Relaxed structures: Ta3Ge2Si4

In Ta3Ge2Si4, every Ta atom was replaced by Ti, Mo or W. Each began in the structure of Ta3Ge2Si4, and the atoms and the lattice relaxed within its symmetry.

Ta3Ge2Si4 (C222), relaxed in r2SCAN:
{"group": "C222", "cell": {"a": 4.837, "b": 8.403, "c": 6.617}, "sites": [["Ge", "4h", 0, 0.1622, 0.5], ["Si", "8l", 0.2414, 0.0761, 0.1638], ["Ta", "2c", 0, 0.5, 0.5], ["Ta", "4k", 0.25, 0.25, 0.8397]]}

Ta3Ge2Si4 (C222), relaxed in HSE06:
{"group": "C222", "cell": {"a": 4.837, "b": 8.396, "c": 6.607}, "sites": [["Ge", "4h", 0, 0.1624, 0.5], ["Si", "8l", 0.2412, 0.0762, 0.1641], ["Ta", "2c", 0, 0.5, 0.5], ["Ta", "4k", 0.25, 0.25, 0.8398]]}

Ti3Ge2Si4 (C222), relaxed in r2SCAN:
{"group": "C222", "cell": {"a": 4.774, "b": 8.284, "c": 6.637}, "sites": [["Ge", "4h", 0, 0.1638, 0.5], ["Si", "8l", 0.2463, 0.0786, 0.163], ["Ti", "2c", 0, 0.5, 0.5], ["Ti", "4k", 0.25, 0.25, 0.8372]]}

Ti3Ge2Si4 (C222), relaxed in PBEsol:
{"group": "C222", "cell": {"a": 4.748, "b": 8.234, "c": 6.614}, "sites": [["Ge", "4h", 0, 0.1646, 0.5], ["Si", "8l", 0.2477, 0.0795, 0.1633], ["Ti", "2c", 0, 0.5, 0.5], ["Ti", "4k", 0.25, 0.25, 0.837]]}

Ti3Ge2Si4 (C222), relaxed in HSE06:
{"group": "C222", "cell": {"a": 4.765, "b": 8.262, "c": 6.61}, "sites": [["Ge", "4h", 0, 0.1639, 0.5], ["Si", "8l", 0.2461, 0.0789, 0.1635], ["Ti", "2c", 0, 0.5, 0.5], ["Ti", "4k", 0.25, 0.25, 0.8375]]}

Mo3Ge2Si4 (C222), relaxed in PBEsol:
{"group": "C222", "cell": {"a": 4.65, "b": 8.029, "c": 6.631}, "sites": [["Ge", "4h", 0, 0.1648, 0.5], ["Mo", "2c", 0, 0.5, 0.5], ["Mo", "4k", 0.25, 0.25, 0.8378], ["Si", "8l", 0.2495, 0.081, 0.1632]]}

Mo3Ge2Si4 (C222), relaxed in HSE06:
{"group": "C222", "cell": {"a": 4.651, "b": 8.025, "c": 6.617}, "sites": [["Ge", "4h", 0, 0.1645, 0.5], ["Mo", "2c", 0, 0.5, 0.5], ["Mo", "4k", 0.25, 0.25, 0.838], ["Si", "8l", 0.2487, 0.0808, 0.1631]]}

W3Ge2Si4 (C222), relaxed in PBEsol:
{"group": "C222", "cell": {"a": 4.655, "b": 8.032, "c": 6.662}, "sites": [["Ge", "4h", 0, 0.1646, 0.5], ["Si", "8l", 0.2489, 0.0806, 0.1633], ["W", "2c", 0, 0.5, 0.5], ["W", "4k", 0.25, 0.25, 0.8381]]}

W3Ge2Si4 (C222), relaxed in HSE06:
{"group": "C222", "cell": {"a": 4.659, "b": 8.033, "c": 6.653}, "sites": [["Ge", "4h", 0, 0.1644, 0.5], ["Si", "8l", 0.2482, 0.0804, 0.1632], ["W", "2c", 0, 0.5, 0.5], ["W", "4k", 0.25, 0.25, 0.8382]]}

Mo3Ge2Si4 (C222), held on the lattice of Ta3Ge2Si4, relaxed in r2SCAN:
{"group": "C222", "cell": {"a": 4.837, "b": 8.403, "c": 6.619}, "sites": [["Ge", "4h", 0, 0.1643, 0.5], ["Mo", "2c", 0, 0.5, 0.5], ["Mo", "4k", 0.25, 0.25, 0.8389], ["Si", "8l", 0.2499, 0.0805, 0.1628]]}

Mo3Ge2Si4 (C222), held on the lattice of Ta3Ge2Si4, relaxed in PBEsol:
{"group": "C222", "cell": {"a": 4.815, "b": 8.366, "c": 6.612}, "sites": [["Ge", "4h", 0, 0.1648, 0.5], ["Mo", "2c", 0, 0.5, 0.5], ["Mo", "4k", 0.25, 0.25, 0.8387], ["Si", "8l", 0.2498, 0.4191, 0.1631]]}

Mo3Ge2Si4 (C222), held on the lattice of Ta3Ge2Si4, relaxed in HSE06:
{"group": "C222", "cell": {"a": 4.836, "b": 8.395, "c": 6.607}, "sites": [["Ge", "4h", 0, 0.1644, 0.5], ["Mo", "2c", 0, 0.5, 0.5], ["Mo", "4k", 0.25, 0.25, 0.8389], ["Si", "8l", 0.2493, 0.0807, 0.163]]}
